CsMgZn3P3 (Pmm2)

This crystal was derived from CsCdZn3As3 (Pmm2) by replacing Cd by Mg, then replacing As by P.

Method
The geometry is from r2SCAN (500 eV cutoff) under symmetry constraints. Values from the hybrid HSE06 and PBEsol follow a separate relaxation.

Computing times, on virtual CPUs of a shared Intel Xeon server
Method | k-points | One run
r2SCAN | 9×9×4 | 3.4 min on 2 CPUs
PBEsol | 9×9×4 | 3.7 min on 1 CPU
HSE06 | 9×9×4 | 2.3 min on 8 CPUs
One run is the wall time to compute the 8-atom cell from scratch, at fixed geometry with those k-points, plus any analysis of its bands, orbitals and charges, which differs between methods.

The formation energy's elemental references include orthorhombic P.

Properties
Property | Method and value
Band gap (eV) | r2SCAN gives 0.84, HSE06 gives 1.30, PBEsol gives 0.44
Formation energy (eV/atom) | r2SCAN gives −0.520, HSE06 gives −0.490, PBEsol gives −0.402
Volume per atom (Å³) | r2SCAN gives 22.29, HSE06 gives 22.64, PBEsol gives 21.51
Harmonic-mean electron mass (m_e) | r2SCAN gives 0.259, HSE06 gives 0.256
Harmonic-mean hole mass (m_e) | r2SCAN gives 0.45, HSE06 gives 0.44

In r2SCAN the gap is direct; the valence edge is mainly P p; the conduction edge is mainly Zn s.

Stability
At 0 K, r2SCAN finds no imaginary vibration at the zone centre.

Structure
data_CsMgZn3P3
_symmetry_space_group_name_H-M 'Pmm2'
_symmetry_Int_Tables_number 25
_cell_length_a 4.078
_cell_length_b 4.179
_cell_length_c 10.46
_cell_angle_alpha 90
_cell_angle_beta 90
_cell_angle_gamma 90
loop_
_atom_site_label
_atom_site_fract_x
_atom_site_fract_y
_atom_site_fract_z
Zn1 0 0.5 0.3492
Zn2 0 0.5 0.6571
Zn3 0.5 0 0.657
P1 0 0 0.5086
P2 0.5 0.5 0.2288
P3 0.5 0.5 0.7759
Mg1 0.5 0 0.3568
Cs1 0 0 0.0011